Relaxed structures: InAlPAs

One point defect at a time was put into InAlPAs: In-on-P antisite; As-on-In antisite; As interstitial. The perfect cell has 28 atoms. Its lattice was held, and the atoms relaxed.

A neutral In-on-P antisite in InAlPAs (R3m), 28-atom cell, spin-polarized, relaxed in PBEsol (Quantum ESPRESSO):
{"group": "R3", "cell": {"a": 10.814, "c": 19.957}, "sites": [["Al", "3a", 0, 0, 0.7284], ["Al", "9b", 0.0511, 0.8108, 0.379], ["Al", "9b", 0.1449, 0.4285, 0.7105], ["As", "3a", 0, 0, 0.0836], ["As", "9b", 0.0489, 0.8059, 0.7548], ["As", "9b", 0.1421, 0.4251, 0.0797], ["In", "3a", 0, 0, 0.2157], ["In", "3a", 0, 0, 0.6012], ["In", "9b", 0.0475, 0.8051, 0.8854], ["In", "9b", 0.1347, 0.4195, 0.2098], ["P", "9b", 0.0513, 0.8133, 0.2616], ["P", "9b", 0.1436, 0.4301, 0.593]]}

A neutral As-on-In antisite in InAlPAs (R3m), 28-atom cell, relaxed in PBEsol (Quantum ESPRESSO):
{"group": "R3", "cell": {"a": 10.814, "c": 19.957}, "sites": [["Al", "3a", 0, 0, 0.8552], ["Al", "9b", 0.0479, 0.8109, 0.5237], ["Al", "9b", 0.1445, 0.4294, 0.8537], ["As", "3a", 0, 0, 0.2223], ["As", "3a", 0, 0, 0.3602], ["As", "9b", 0.0479, 0.8093, 0.8937], ["As", "9b", 0.142, 0.4264, 0.2273], ["In", "9b", 0.0527, 0.8119, 0.0257], ["In", "9b", 0.1435, 0.4257, 0.3589], ["P", "3a", 0, 0, 0.7368], ["P", "9b", 0.0451, 0.8145, 0.4059], ["P", "9b", 0.1443, 0.4254, 0.7361]]}

A neutral As interstitial in InAlPAs (R3m), 28-atom cell, spin-polarized, relaxed in PBEsol (Quantum ESPRESSO):
29
Lattice="-2.0437 -5.8997 6.6523 6.1312 1.1799 6.6523 -4.0875 4.7198 6.6523" pbc="T T T"
P 0.047 -0.01 2.376
As -0.804 -0.768 5.586
As 0.028 2.448 5.927
As 2.246 -1.265 5.963
Al 1.974 1.104 6.648
Al -2.074 -5.838 6.699
Al -2 1.253 6.669
Al 0.275 -2.511 6.817
P -2.022 1.126 9.021
P 1.981 1.172 8.989
P 0.011 -2.406 9.129
In 4.071 -0.012 9.753
In -4.054 -0.022 9.941
In -2.06 -3.579 9.966
In 2.046 -3.58 10.007
In 0.002 -0.037 9.987
In -2.045 3.466 9.985
In 2.014 3.493 9.994
As 2.888 0.4 12.245
As 1.975 -3.608 12.615
As -4.128 -0.026 12.561
As -0.166 -0.011 12.62
As 2.093 3.631 12.61
Al -2.144 -1.158 13.414
Al 0.169 2.314 13.387
Al 1.764 -1.335 13.457
P 0.009 2.296 15.737
P -2.065 -1.21 15.757
P 2.013 -1.226 15.769
